Relaxed structures: Pt5PdSe12

In Pt5PdSe12, every Se atom was replaced by S or Te. Each began in the structure of Pt5PdSe12, and the atoms and the lattice relaxed within its symmetry.

Pt5PdSe12 (C2/m), relaxed in rev-vdW-DF2 (VASP):
{"group": "C2/m", "cell": {"a": 6.486, "b": 11.239, "c": 10.903, "beta": 101.43}, "sites": [["Pd", "2a", 0, 0, 0], ["Pt", "2d", 0, 0.5, 0.5], ["Pt", "4g", 0, 0.3334, 0], ["Pt", "4h", 0, 0.1666, 0.5], ["Se", "4i", 0.1258, 0, 0.3772], ["Se", "4i", 0.2073, 0.5, 0.1233], ["Se", "8j", 0.1255, 0.3333, 0.3768], ["Se", "8j", 0.2081, 0.167, 0.1234]]}

Pt5PdS12 (C2/m), relaxed in rev-vdW-DF2 (VASP):
{"group": "C2/m", "cell": {"a": 6.164, "b": 10.677, "c": 10.645, "beta": 101.13}, "sites": [["Pd", "2a", 0, 0, 0], ["Pt", "2d", 0, 0.5, 0.5], ["Pt", "4g", 0, "1/3", 0], ["Pt", "4h", 0, 0.1667, 0.5], ["S", "4i", 0.1271, 0, 0.3816], ["S", "4i", 0.2059, 0.5, 0.1189], ["S", "8j", 0.1272, 0.3334, 0.3814], ["S", "8j", 0.2065, 0.1669, 0.1189]]}

Pt5PdTe12 (C2/m), relaxed in rev-vdW-DF2 (VASP):
{"group": "C2/m", "cell": {"a": 6.969, "b": 12.077, "c": 11.374, "beta": 101.82}, "sites": [["Pd", "2a", 0, 0, 0], ["Pt", "2d", 0, 0.5, 0.5], ["Pt", "4g", 0, 0.3334, 0], ["Pt", "4h", 0, 0.1667, 0.5], ["Te", "4i", 0.1256, 0, 0.3757], ["Te", "4i", 0.2072, 0.5, 0.1261], ["Te", "8j", 0.1245, 0.3331, 0.3746], ["Te", "8j", 0.2094, 0.1674, 0.1263]]}

Pt5PdS12 (C2/m), held on the lattice of Pt5PdSe12, relaxed in r2SCAN+D3(BJ) (VASP):
{"group": "C2/m", "cell": {"a": 6.418, "b": 11.118, "c": 11.153, "beta": 101.06}, "sites": [["Pd", "2a", 0, 0, 0], ["Pt", "2d", 0, 0.5, 0.5], ["Pt", "4g", 0, 0.3333, 0], ["Pt", "4h", 0, 0.1667, 0.5], ["S", "4i", 0.1315, 0, 0.3947], ["S", "4i", 0.2004, 0.5, 0.1056], ["S", "8j", 0.1315, 0.3333, 0.3946], ["S", "8j", 0.2026, 0.1674, 0.1056]]}

Pt5PdS12 (C2/m), held on the lattice of Pt5PdSe12, relaxed in rev-vdW-DF2 (VASP):
{"group": "C2/m", "cell": {"a": 6.486, "b": 11.239, "c": 10.903, "beta": 101.43}, "sites": [["Pd", "2a", 0, 0, 0], ["Pt", "2d", 0, 0.5, 0.5], ["Pt", "4g", 0, 0.3333, 0], ["Pt", "4h", 0, 0.1666, 0.5], ["S", "4i", 0.1308, 0, 0.3926], ["S", "4i", 0.2011, 0.5, 0.1076], ["S", "8j", 0.1309, 0.3333, 0.3926], ["S", "8j", 0.2032, 0.1673, 0.1076]]}
